Relaxed structures: Bi2In2As3Br3

One point defect at a time was put into a sheet of Bi2In2As3Br3: As-on-In antisite (next to 1 As and 5 Br); Br vacancy (site 1 of 3); Br vacancy (site 3 of 3). The perfect cell has 20 atoms. Its lattice was held, and the atoms relaxed.

A sheet of Bi2In2As3Br3, relaxed in rVV10:
20
Lattice="4.1792 -7.0076 0 4.1792 7.0076 0 0 0 20.234" pbc="T T F"
Bi 4.179 -5.043 6.255
Bi 2.09 -1.511 6.316
Bi 6.269 -1.511 6.316
Bi 4.179 1.964 6.255
As 4.179 -2.709 7.811
As 2.09 0.871 7.83
As 6.269 0.871 7.83
As 4.179 4.299 7.811
Br 4.179 -0.574 10.444
As 2.09 3.108 10.382
As 6.269 3.108 10.382
Br 4.179 6.434 10.444
In 4.179 -5.046 11.576
In 4.179 1.961 11.576
In 2.09 -1.938 12.202
In 6.269 -1.938 12.202
Br 2.09 0.382 13.531
Br 6.269 0.382 13.531
Br 4.179 -3.037 13.905
Br 4.179 3.97 13.905

A neutral As-on-In antisite (next to 1 As and 5 Br) in a sheet of Bi2In2As3Br3, 20-atom cell, relaxed in rVV10:
20
Lattice="4.1792 -7.0076 0 4.1792 7.0076 0 0 0 20.234" pbc="T T F"
Bi 4.203 -5.112 6.259
Bi 2.09 -1.612 6.313
Bi 6.269 -1.551 6.312
Bi 4.155 1.895 6.259
As 4.198 -2.778 7.812
As 2.09 0.758 7.839
As 6.269 0.837 7.821
As 4.16 4.23 7.812
As 6.269 3.139 10.225
Br 4.3 -0.619 10.449
Br 4.059 6.388 10.449
As 2.09 2.972 10.623
In 4.015 -5.094 11.655
In 4.344 1.914 11.655
In 2.09 -1.821 11.943
As 6.269 -2.096 12.225
Br 2.09 0.25 13.57
Br 6.269 1.058 13.584
Br 4.397 -2.862 13.846
Br 3.961 4.145 13.846

A neutral Br vacancy (site 1 of 3) in a sheet of Bi2In2As3Br3, 20-atom cell, spin-polarized, relaxed in rVV10:
19
Lattice="4.1792 -7.0076 0 4.1792 7.0076 0 0 0 20.234" pbc="T T F"
Bi 4.179 2.024 6.319
Bi 2.117 -1.448 6.436
Bi 6.242 -1.448 6.436
Bi 4.179 -4.872 6.618
As 4.179 4.365 7.87
As 2.173 0.904 7.98
As 6.186 0.904 7.98
As 4.179 -2.535 8.145
As 2.076 3.251 10.286
As 6.283 3.251 10.286
Br 4.179 6.448 10.416
In 4.179 1.461 10.716
In 4.179 -5.007 11.395
In 1.995 -2.079 12.332
In 6.363 -2.079 12.332
Br 2.245 0.336 13.317
Br 6.114 0.336 13.317
Br 4.179 -3.257 13.883
Br 4.179 4.048 14.018

A neutral Br vacancy (site 3 of 3) in a sheet of Bi2In2As3Br3, 20-atom cell, relaxed in rVV10:
19
Lattice="4.1792 -7.0076 0 4.1792 7.0076 0 0 0 20.234" pbc="T T F"
Bi 4.286 -4.395 6.115
Bi 4.073 2.613 6.115
Bi 6.269 -1.252 6.193
Bi 2.09 -1.067 6.217
As 6.269 1.402 7.506
As 2.09 1.349 7.677
As 4.162 -2.187 7.808
As 4.196 4.821 7.808
As 6.269 2.843 9.601
As 2.09 3.329 10.115
In 4.178 -5.1 10.906
In 4.181 1.907 10.906
Br 3.941 -0.753 11.194
Br 4.417 6.255 11.194
In 6.269 -2.407 12.473
Br 4.059 -4.17 13.513
Br 4.3 2.838 13.513
In 2.09 -1.554 13.732
Br 6.269 -0.818 14.473
